Relaxed structures: MgYAl

In MgYAl, one Al atom in 9 (next to 3 Mg and 6 Y) was replaced by Ga, Ge or Sn. All runs used one cell of 27 atoms, in which the atoms and the lattice relaxed.

MgYAl (P31m), relaxed in r2SCAN:
{"group": "P31m", "cell": {"a": 7.369, "c": 4.541}, "sites": [["Al", "1a", 0, 0, 0.9997], ["Al", "2b", "1/3", "2/3", 0.5], ["Mg", "3c", 0, 0.2408, 0.5], ["Y", "3c", 0, 0.5672, 0.0001]]}

MgYAl (P31m), relaxed in PBEsol:
{"group": "P31m", "cell": {"a": 7.307, "c": 4.502}, "sites": [["Al", "1a", 0, 0, 0.0003], ["Al", "2b", "1/3", "2/3", 0.5], ["Mg", "3c", 0, 0.2416, 0.5], ["Y", "3c", 0, 0.5674, 0.9999]]}

Ga substituting for Al (next to 3 Mg and 6 Y) in MgYAl (P31m), 1 in 9, relaxed in r2SCAN:
{"group": "R3", "cell": {"a": 12.737, "c": 13.599}, "sites": [["Al", "3a", 0, 0, 0.1669], ["Al", "3a", 0, 0, 0.8332], ["Al", "9b", 0.0005, 0.6669, 0.8334], ["Al", "9b", 0.0006, 0.3338, 0.3332], ["Ga", "3a", 0, 0, 0.4999], ["Mg", "9b", 0.1604, 0.4136, 0.8335], ["Mg", "9b", 0.1608, 0.414, 0.5], ["Mg", "9b", 0.1614, 0.4157, 0.1665], ["Y", "9b", 0.0442, 0.8565, 0.6653], ["Y", "9b", 0.0445, 0.8565, 0.3346], ["Y", "9b", 0.0449, 0.8555, 0.0002]]}

Ga substituting for Al (next to 3 Mg and 6 Y) in MgYAl (P31m), 1 in 9, relaxed in PBEsol:
{"group": "R3", "cell": {"a": 12.629, "c": 13.48}, "sites": [["Al", "3a", 0, 0, 0.1669], ["Al", "3a", 0, 0, 0.8333], ["Al", "9b", 0.0005, 0.6668, 0.8334], ["Al", "9b", 0.0007, 0.3338, 0.3332], ["Ga", "3a", 0, 0, 0.4999], ["Mg", "9b", 0.1609, 0.4139, 0.8334], ["Mg", "9b", 0.1614, 0.4142, 0.5], ["Mg", "9b", 0.1621, 0.4162, 0.1665], ["Y", "9b", 0.0443, 0.8566, 0.6653], ["Y", "9b", 0.0447, 0.8567, 0.3346], ["Y", "9b", 0.0451, 0.8556, 0.0002]]}

Ge substituting for Al (next to 3 Mg and 6 Y) in MgYAl (P31m), 1 in 9, relaxed in r2SCAN:
{"group": "R3", "cell": {"a": 12.719, "c": 13.579}, "sites": [["Al", "3a", 0, 0, 0.4995], ["Al", "3a", 0, 0, 0.8343], ["Al", "9b", 0.0001, 0.6663, 0.1666], ["Al", "9b", 0.0004, 0.332, 0.3334], ["Ge", "3a", 0, 0, 0.1661], ["Mg", "9b", 0.161, 0.4145, 0.8327], ["Mg", "9b", 0.1611, 0.4149, 0.1666], ["Mg", "9b", 0.1613, 0.4135, 0.5008], ["Y", "9b", 0.0447, 0.8568, 0.3313], ["Y", "9b", 0.0457, 0.8557, 0.6671], ["Y", "9b", 0.0464, 0.8568, 0.0015]]}

Ge substituting for Al (next to 3 Mg and 6 Y) in MgYAl (P31m), 1 in 9, relaxed in PBEsol:
{"group": "R3", "cell": {"a": 12.617, "c": 13.45}, "sites": [["Al", "3a", 0, 0, 0.1674], ["Al", "3a", 0, 0, 0.8331], ["Al", "9b", 0.0002, 0.6664, 0.5], ["Al", "9b", 0.0006, 0.3321, 0.6667], ["Ge", "3a", 0, 0, 0.4994], ["Mg", "9b", 0.1615, 0.4149, 0.1659], ["Mg", "9b", 0.1616, 0.415, 0.5], ["Mg", "9b", 0.1618, 0.4137, 0.8342], ["Y", "9b", 0.0446, 0.8571, 0.6645], ["Y", "9b", 0.0458, 0.8557, 0.0004], ["Y", "9b", 0.0466, 0.8572, 0.335]]}

Sn substituting for Al (next to 3 Mg and 6 Y) in MgYAl (P31m), 1 in 9, relaxed in r2SCAN:
{"group": "R3", "cell": {"a": 12.79, "c": 13.655}, "sites": [["Al", "3a", 0, 0, 0.1673], ["Al", "3a", 0, 0, 0.8332], ["Al", "9b", 0.0001, 0.3346, 0.3334], ["Al", "9b", 0.0009, 0.6671, 0.5], ["Mg", "9b", 0.1583, 0.4082, 0.1661], ["Mg", "9b", 0.1607, 0.4147, 0.4999], ["Mg", "9b", 0.1619, 0.4135, 0.8341], ["Sn", "3a", 0, 0, 0.4994], ["Y", "9b", 0.0452, 0.8559, 0.0002], ["Y", "9b", 0.0458, 0.8545, 0.6683], ["Y", "9b", 0.0473, 0.8544, 0.3314]]}

Sn substituting for Al (next to 3 Mg and 6 Y) in MgYAl (P31m), 1 in 9, relaxed in PBEsol:
{"group": "R3", "cell": {"a": 12.686, "c": 13.525}, "sites": [["Al", "3a", 0, 0, 0.5], ["Al", "3a", 0, 0, 0.8339], ["Al", "9b", 0.0011, 0.6673, 0.1667], ["Al", "9b", 0.0014, 0.3333, 0.3334], ["Mg", "9b", 0.1588, 0.4084, 0.8327], ["Mg", "9b", 0.1611, 0.4149, 0.1665], ["Mg", "9b", 0.1624, 0.4137, 0.5008], ["Sn", "3a", 0, 0, 0.166], ["Y", "9b", 0.0452, 0.8559, 0.6669], ["Y", "9b", 0.0458, 0.8547, 0.3347], ["Y", "9b", 0.0474, 0.8545, 0.9983]]}
